Computed properties of Ba3Al2O6 (I4/mmm)

This crystal was built from Ba3In2O6 (I4/mmm) by replacing In by Al.

How was it computed?
The geometry is from r2SCAN (VASP, 520 eV cutoff) under symmetry constraints. Single-point runs followed with the hybrid HSE06 (VASP). Values from PBEsol (VASP) and the machine-learned potential SevenNet-0 follow a separate relaxation.

Computing times, on virtual CPUs of a shared AMD EPYC server
Method | k-points | One run
r2SCAN (VASP) | 7×7×7 | 5.9 min on 2 CPUs
PBEsol (VASP) | 7×7×7 | 5.2 min on 1 CPU
TASK (VASP) | 7×7×7 | 2.6 min on 4 CPUs
HSE06 (VASP) | 4×4×4 | 16 min on 16 CPUs
r2SCANh (VASP) | 4×4×4 | 10 min on 16 CPUs
SevenNet-0 | n/a | under 1 s on 1 CPU
One run is the wall time to compute the 11-atom cell from scratch, at fixed geometry with those k-points, plus any analysis of its bands, orbitals and charges, which differs between methods.

Optical values are for the mean permittivity over polarisations, from direct transitions, broadened by 0.1 eV or more, and lack excitons, local fields and phonons. They have a k-mesh of their own (10×10×10), which can leave them a few per cent off. For HSE06 they come from the transitions of r2SCAN, all moved by the difference between the direct gaps, which can jump by a few tenths of an eV where that gap changes its k-point or its bands. The onset of absorption is not the band gap. In tests on known crystals, it was typically 23% too low in PBEsol and 8% too low in r2SCAN, but 9% too high with the hybrid HSE06. In tests on transparent crystals, the index at 589 nm was typically 11% too high in PBEsol and 6% too high in r2SCAN, and 3 or 4% off with the hybrid HSE06. In tests on known crystals, the index and extinction at 193 nm were typically 0.1 off, and at times 0.6. A method whose gap is too narrow can find absorption in a crystal that is really transparent at that wavelength.

Where are the atoms?
The crystal is tetragonal (I4/mmm). Its primitive cell in extended XYZ format, in Å:
11
Lattice="0 -3.8624 0 -3.8624 0 0 1.9312 -1.9312 -10.8908" pbc="T T T"
O -1.931 -1.931 -4.084
O 0 -3.862 -6.806
O -1.931 -3.862 -8.972
O 0 -1.931 -1.918
O 0 -1.931 -8.972
O -1.931 -3.862 -1.918
Al -1.931 -1.931 -2.29
Al 0 -3.862 -8.601
Ba 0 0 0
Ba -1.931 -1.931 -6.906
Ba 0 -3.862 -3.985

What does the calculation predict?
Property | r2SCAN | HSE06 | PBEsol | SevenNet-0
Band gap (eV) | 1.94 | 3.07 | 1.60 | n/a
Formation energy (eV/atom) | −3.064 | n/a | −2.894 | −2.789
Volume per atom (Å³) | 14.77 | n/a | 14.52 | 15.25
Onset of strong absorption (10 per μm), in eV | 5.03 | 5.45 | n/a | n/a
Reflectance at 589 nm (%) | 11.3 | 9.8 | 14.1 | n/a
Refractive index at 589 nm | 2.01 | 1.91 | 2.20 | n/a
Extinction coefficient at 193 nm | 0.37 | 0.24 | 0.59 | n/a

In r2SCAN the gap is direct; the valence edge is mainly O p.

What is known of its stability?
At 0 K, SevenNet-0 finds it unstable, with imaginary vibration in a supercell of 44 atoms (down to 182i cm⁻¹).